Relaxed structures: MgZrIrIn

In MgZrIrIn, one In atom in 8 was replaced by Al, Cd or Hg. All runs used one cell of 32 atoms, in which the atoms and the lattice relaxed.

MgZrIrIn (F-43m), relaxed in r2SCAN+D3(BJ):
{"group": "F-43m", "cell": {"a": 6.562}, "sites": [["In", "4c", 0.25, 0.25, 0.25], ["Ir", "4b", 0, 0, 0.5], ["Mg", "4a", 0, 0, 0], ["Zr", "4d", 0.25, 0.25, 0.75]]}

MgZrIrIn (F-43m), relaxed in HISS:
{"group": "F-43m", "cell": {"a": 6.557}, "sites": [["In", "4c", 0.25, 0.25, 0.25], ["Ir", "4b", 0, 0, 0.5], ["Mg", "4a", 0, 0, 0], ["Zr", "4d", 0.25, 0.25, 0.75]]}

Al substituting for In in MgZrIrIn (F-43m), 1 in 8, relaxed in r2SCAN:
{"group": "F-43m", "cell": {"a": 13.152}, "sites": [["Al", "4a", 0, 0, 0], ["In", "4b", 0, 0, 0.5], ["In", "24g", 0.0005, 0.25, 0.75], ["Ir", "16e", 0.1207, 0.1207, 0.8793], ["Ir", "16e", 0.1251, 0.1251, 0.3749], ["Mg", "16e", 0.1229, 0.1229, 0.1229], ["Mg", "16e", 0.1238, 0.1238, 0.6238], ["Zr", "4c", 0.25, 0.25, 0.25], ["Zr", "4d", 0.25, 0.25, 0.75], ["Zr", "24f", 0, 0, 0.2488]]}

Al substituting for In in MgZrIrIn (F-43m), 1 in 8, relaxed in PBEsol:
{"group": "F-43m", "cell": {"a": 13.076}, "sites": [["Al", "4a", 0, 0, 0], ["In", "4b", 0, 0, 0.5], ["In", "24g", 0.0005, 0.25, 0.75], ["Ir", "16e", 0.1207, 0.1207, 0.8793], ["Ir", "16e", 0.1251, 0.1251, 0.3749], ["Mg", "16e", 0.1231, 0.1231, 0.1231], ["Mg", "16e", 0.1238, 0.1238, 0.6238], ["Zr", "4c", 0.25, 0.25, 0.25], ["Zr", "4d", 0.25, 0.25, 0.75], ["Zr", "24f", 0, 0, 0.2489]]}

Al substituting for In in MgZrIrIn (F-43m), 1 in 8, relaxed in r2SCAN+D3(BJ):
{"group": "F-43m", "cell": {"a": 13.082}, "sites": [["Al", "4a", 0, 0, 0], ["In", "4b", 0, 0, 0.5], ["In", "24g", 0.0005, 0.25, 0.75], ["Ir", "16e", 0.1208, 0.1208, 0.8792], ["Ir", "16e", 0.1251, 0.1251, 0.3749], ["Mg", "16e", 0.1229, 0.1229, 0.1229], ["Mg", "16e", 0.1238, 0.1238, 0.6238], ["Zr", "4c", 0.25, 0.25, 0.25], ["Zr", "4d", 0.25, 0.25, 0.75], ["Zr", "24f", 0, 0, 0.2489]]}

Al substituting for In in MgZrIrIn (F-43m), 1 in 8, relaxed in HISS:
{"group": "F-43m", "cell": {"a": 13.072}, "sites": [["Al", "4a", 0, 0, 0], ["In", "4b", 0, 0, 0.5], ["In", "24g", 0.0003, 0.25, 0.75], ["Ir", "16e", 0.1211, 0.1211, 0.8789], ["Ir", "16e", 0.1251, 0.1251, 0.3749], ["Mg", "16e", 0.1229, 0.1229, 0.1229], ["Mg", "16e", 0.1238, 0.1238, 0.6238], ["Zr", "4c", 0.25, 0.25, 0.25], ["Zr", "4d", 0.25, 0.25, 0.75], ["Zr", "24f", 0, 0, 0.2488]]}

Al substituting for In in MgZrIrIn (F-43m), 1 in 8, relaxed in HSE06:
{"group": "F-43m", "cell": {"a": 13.113}, "sites": [["Al", "4a", 0, 0, 0], ["In", "4b", 0, 0, 0.5], ["In", "24g", 0.0003, 0.25, 0.75], ["Ir", "16e", 0.1209, 0.1209, 0.8791], ["Ir", "16e", 0.1251, 0.1251, 0.3749], ["Mg", "16e", 0.1229, 0.1229, 0.1229], ["Mg", "16e", 0.1238, 0.1238, 0.6238], ["Zr", "4c", 0.25, 0.25, 0.25], ["Zr", "4d", 0.25, 0.25, 0.75], ["Zr", "24f", 0, 0, 0.2488]]}

Cd substituting for In in MgZrIrIn (F-43m), 1 in 8, relaxed in r2SCAN:
{"group": "F-43m", "cell": {"a": 13.194}, "sites": [["Cd", "4a", 0, 0, 0], ["In", "4b", 0, 0, 0.5], ["In", "24g", 0.0009, 0.25, 0.25], ["Ir", "16e", 0.1247, 0.1247, 0.3753], ["Ir", "16e", 0.1265, 0.1265, 0.8735], ["Mg", "16e", 0.1228, 0.1228, 0.1228], ["Mg", "16e", 0.1255, 0.1255, 0.6255], ["Zr", "4c", 0.25, 0.25, 0.25], ["Zr", "4d", 0.25, 0.25, 0.75], ["Zr", "24f", 0, 0, 0.2504]]}

Cd substituting for In in MgZrIrIn (F-43m), 1 in 8, relaxed in PBEsol:
{"group": "F-43m", "cell": {"a": 13.115}, "sites": [["Cd", "4a", 0, 0, 0], ["In", "4b", 0, 0, 0.5], ["In", "24g", 0.001, 0.25, 0.25], ["Ir", "16e", 0.1247, 0.1247, 0.3753], ["Ir", "16e", 0.1264, 0.1264, 0.8736], ["Mg", "16e", 0.1227, 0.1227, 0.1227], ["Mg", "16e", 0.1255, 0.1255, 0.6255], ["Zr", "4c", 0.25, 0.25, 0.25], ["Zr", "4d", 0.25, 0.25, 0.75], ["Zr", "24f", 0, 0, 0.2504]]}

Cd substituting for In in MgZrIrIn (F-43m), 1 in 8, relaxed in r2SCAN+D3(BJ):
{"group": "F-43m", "cell": {"a": 13.123}, "sites": [["Cd", "4a", 0, 0, 0], ["In", "4b", 0, 0, 0.5], ["In", "24g", 0.0009, 0.25, 0.25], ["Ir", "16e", 0.1247, 0.1247, 0.3753], ["Ir", "16e", 0.1264, 0.1264, 0.8736], ["Mg", "16e", 0.1228, 0.1228, 0.1228], ["Mg", "16e", 0.1255, 0.1255, 0.6255], ["Zr", "4c", 0.25, 0.25, 0.25], ["Zr", "4d", 0.25, 0.25, 0.75], ["Zr", "24f", 0, 0, 0.2503]]}

Hg substituting for In in MgZrIrIn (F-43m), 1 in 8, relaxed in r2SCAN:
{"group": "F-43m", "cell": {"a": 13.195}, "sites": [["Hg", "4a", 0, 0, 0], ["In", "4b", 0, 0, 0.5], ["In", "24g", 0.0014, 0.25, 0.25], ["Ir", "16e", 0.1245, 0.1245, 0.3755], ["Ir", "16e", 0.1278, 0.1278, 0.8722], ["Mg", "16e", 0.1222, 0.1222, 0.1222], ["Mg", "16e", 0.1259, 0.1259, 0.6259], ["Zr", "4c", 0.25, 0.25, 0.25], ["Zr", "4d", 0.25, 0.25, 0.75], ["Zr", "24f", 0, 0, 0.2507]]}

Hg substituting for In in MgZrIrIn (F-43m), 1 in 8, relaxed in PBEsol:
{"group": "F-43m", "cell": {"a": 13.116}, "sites": [["Hg", "4a", 0, 0, 0], ["In", "4b", 0, 0, 0.5], ["In", "24g", 0.0014, 0.25, 0.25], ["Ir", "16e", 0.1245, 0.1245, 0.3755], ["Ir", "16e", 0.1276, 0.1276, 0.8724], ["Mg", "16e", 0.1224, 0.1224, 0.1224], ["Mg", "16e", 0.1259, 0.1259, 0.6259], ["Zr", "4c", 0.25, 0.25, 0.25], ["Zr", "4d", 0.25, 0.25, 0.75], ["Zr", "24f", 0, 0, 0.2506]]}

Hg substituting for In in MgZrIrIn (F-43m), 1 in 8, relaxed in r2SCAN+D3(BJ):
{"group": "F-43m", "cell": {"a": 13.124}, "sites": [["Hg", "4a", 0, 0, 0], ["In", "4b", 0, 0, 0.5], ["In", "24g", 0.0013, 0.25, 0.25], ["Ir", "16e", 0.1245, 0.1245, 0.3755], ["Ir", "16e", 0.1277, 0.1277, 0.8723], ["Mg", "16e", 0.1223, 0.1223, 0.1223], ["Mg", "16e", 0.1259, 0.1259, 0.6259], ["Zr", "4c", 0.25, 0.25, 0.25], ["Zr", "4d", 0.25, 0.25, 0.75], ["Zr", "24f", 0, 0, 0.2505]]}
